WTeO6 (Pmm2)

This crystal was modelled from WMoO6 (Pmm2; itself made from WO3 by substitution) by replacing Mo by Te.

The geometry is from PBEsol (VASP, 520 eV cutoff) under symmetry constraints. Values from the machine-learned potential PET-MAD-S 1.6 follow a separate relaxation.

Computing times, on virtual CPUs of a shared server
Method | k-points | One run
PBEsol (VASP) | 10×5×10 | 2.8 min on 1 CPU
r2SCAN (VASP) | 10×5×10 | 4 min on 2 CPUs
PET-MAD-S 1.6 | n/a | under 1 s on 1 CPU
One run is the wall time to compute the 8-atom cell from scratch, at fixed geometry with those k-points, plus any analysis of its bands, orbitals and charges, which differs between methods.

A machine-learned potential finds that this structure, once disturbed, distorts and gains at least 51 meV per atom. The relaxed crystal lies within 0.1 Å of the higher symmetry P4/mmm. In a test of crystals so near a higher symmetry, about one in twenty had stopped over 1 meV per atom short of its minimum. The last PBEsol run on this cell left a force of 0.08 eV/Å, so it isn't at rest in the electronic state that this run found. The density of states is a broadened average over interpolated bands, and can be 20% or more from the value at the Fermi level itself. The orbitals' densities at the program's own Fermi level add up to more than the PBEsol density of states. Two such values in three are over 10% too low, and some by half.

Method | Formation energy (eV/atom) | Volume per atom (Å³) | Density of states at E_F (states/eV per atom)
PBEsol | −1.492 | 13.68 | 0.09
PET-MAD-S 1.6 | n/a | 13.68 | n/a

It has no band gap in PBEsol, and the states at the Fermi level are mainly O p.

At 0 K, PET-MAD-S 1.6 finds it unstable, with imaginary vibration at the zone centre (down to 183i cm⁻¹).

{"space_group": "Pmm2 (No. 25)", "abc_angstrom": [3.799, 7.585, 3.799], "angles": [90, 90, 90], "sites": [["O", "1c", 0.5, 0, 0.0007], ["O", "1d", 0.5, 0.5, 0.0005], ["O", "1b", 0, 0.5, 0.5], ["O", "1a", 0, 0, 0.5006], ["O", "2g", 0, 0.2505, 0.0003], ["Te", "1a", 0, 0, 0.0006], ["W", "1b", 0, 0.5, 0.9969]]}